Relaxed structures: Ti4C3N

One point defect at a time was put into Ti4C3N: C vacancy (site 1 of 2); N vacancy; C-on-N antisite. The perfect cell has 32 atoms. Its lattice was held, and the atoms relaxed.

A neutral C vacancy (site 1 of 2) in Ti4C3N (R-3m), 32-atom cell, relaxed in PBEsol:
{"group": "R-3m", "cell": {"a": 6.044, "c": 29.568}, "sites": [["C", "6c", 0, 0, 0.2497], ["C", "9e", 0, 0.5, 0], ["C", "18h", 0.0023, 0.5012, 0.7506], ["N", "3b", 0, 0, 0.5], ["N", "9d", 0, 0.5, 0.5], ["Ti", "6c", 0, 0, 0.1235], ["Ti", "6c", 0, 0, 0.3743], ["Ti", "18h", 0.0016, 0.5008, 0.1253], ["Ti", "18h", 0.0106, 0.5053, 0.3764]]}

A neutral N vacancy in Ti4C3N (R-3m), 32-atom cell, relaxed in PBEsol:
{"group": "R-3m", "cell": {"a": 6.044, "c": 29.568}, "sites": [["C", "3a", 0, 0, 0], ["C", "6c", 0, 0, 0.2488], ["C", "9e", 0, 0.5, 0], ["C", "18h", 0.0014, 0.5007, 0.2485], ["N", "9d", 0, 0.5, 0.5], ["Ti", "6c", 0, 0, 0.1245], ["Ti", "6c", 0, 0, 0.3755], ["Ti", "18h", 0.0012, 0.5006, 0.6257], ["Ti", "18h", 0.0112, 0.5056, 0.8763]]}

A neutral C-on-N antisite in Ti4C3N (R-3m), 32-atom cell, relaxed in PBEsol:
{"group": "R-3m", "cell": {"a": 6.044, "c": 29.568}, "sites": [["C", "3a", 0, 0, 0], ["C", "3b", 0, 0, 0.5], ["C", "6c", 0, 0, 0.2493], ["C", "9e", 0, 0.5, 0], ["C", "18h", 0.0008, 0.5004, 0.7509], ["N", "9d", 0, 0.5, 0.5], ["Ti", "6c", 0, 0, 0.1242], ["Ti", "6c", 0, 0, 0.3748], ["Ti", "18h", 0, 0.5, 0.6252], ["Ti", "18h", 0.0003, 0.5001, 0.8751]]}
